Relaxed structures: ZrPtCuAl

Films of ZrPtCuAl with (110) faces were cut to different thicknesses. Each has the bulk's composition, and bare surfaces. The in-plane lattice was held at the bulk's, and all atoms relaxed.

The (110) surface of ZrPtCuAl (F-43m), 4.5 Å film, relaxed in r2SCAN (VASP):
8
Lattice="6.3347 0 0 0 4.4793 0 0 0 15.2286" pbc="T T F"
Zr 3.251 2.24 6.334
Cu 1.433 0 6.568
Al 6.264 2.24 6.714
Pt 4.889 0 6.752
Al 3.097 0 8.514
Pt 1.722 2.24 8.476
Cu 4.6 2.24 8.661
Zr 0.083 0 8.895

The (110) surface of ZrPtCuAl (F-43m), 4.5 Å film, relaxed in PBEsol (VASP):
8
Lattice="6.3035 0 0 0 4.4572 0 0 0 15.2286" pbc="T T F"
Zr 3.226 2.229 6.353
Cu 1.438 0 6.581
Pt 4.857 0 6.746
Al 6.238 2.229 6.69
Al 3.086 0 8.539
Pt 1.705 2.229 8.483
Cu 4.589 2.229 8.648
Zr 0.074 0 8.876

The (110) surface of ZrPtCuAl (F-43m), 6.7 Å film, relaxed in r2SCAN (VASP):
12
Lattice="6.3347 0 0 0 4.4793 0 0 0 17.4572" pbc="T T F"
Cu 1.323 0 6.249
Zr 3.146 2.24 6.457
Al 6.287 2.24 6.581
Pt 4.813 0 6.686
Zr 0.205 0 8.729
Al 3.281 0 8.729
Pt 1.837 2.24 8.729
Cu 4.715 2.24 8.729
Pt 4.813 0 10.771
Al 6.287 2.24 10.877
Zr 3.146 2.24 11.001
Cu 1.323 0 11.208

The (110) surface of ZrPtCuAl (F-43m), 6.7 Å film, relaxed in PBEsol (VASP):
12
Lattice="6.3035 0 0 0 4.4572 0 0 0 17.4572" pbc="T T F"
Cu 1.352 0 6.299
Zr 3.135 2.229 6.468
Al 6.256 2.229 6.593
Pt 4.783 0 6.691
Zr 0.185 0 8.729
Al 3.244 0 8.729
Pt 1.817 2.229 8.729
Cu 4.675 2.229 8.729
Pt 4.783 0 10.766
Al 6.256 2.229 10.865
Zr 3.135 2.229 10.989
Cu 1.352 0 11.158

The (110) surface of ZrPtCuAl (F-43m), 8.9 Å film, relaxed in r2SCAN (VASP):
16
Lattice="6.3347 0 0 0 4.4793 0 0 0 19.6858" pbc="T T F"
Zr 3.187 2.24 6.309
Cu 1.543 0 6.541
Al 6.258 2.24 6.599
Pt 4.772 0 6.68
Cu 4.619 2.24 8.549
Pt 1.717 2.24 8.589
Al 3.194 0 8.704
Zr 0.05 0 8.795
Zr 3.217 2.24 10.891
Al 0.026 2.24 10.981
Cu 1.452 0 11.137
Pt 4.885 0 11.097
Pt 1.605 2.24 13.006
Al 3.09 0 13.087
Cu 4.71 2.24 13.145
Zr 0.02 0 13.377

The (110) surface of ZrPtCuAl (F-43m), 8.9 Å film, relaxed in PBEsol (VASP):
16
Lattice="6.3035 0 0 0 4.4572 0 0 0 19.6858" pbc="T T F"
Zr 3.171 2.229 6.33
Cu 1.55 0 6.579
Al 6.228 2.229 6.602
Pt 4.739 0 6.694
Pt 1.704 2.229 8.593
Cu 4.599 2.229 8.558
Al 3.178 0 8.737
Zr 0.045 0 8.798
Al 0.026 2.229 10.949
Zr 3.197 2.229 10.887
Cu 1.447 0 11.127
Pt 4.856 0 11.093
Pt 1.587 2.229 12.992
Al 3.076 0 13.084
Cu 4.702 2.229 13.107
Zr 0.02 0 13.356
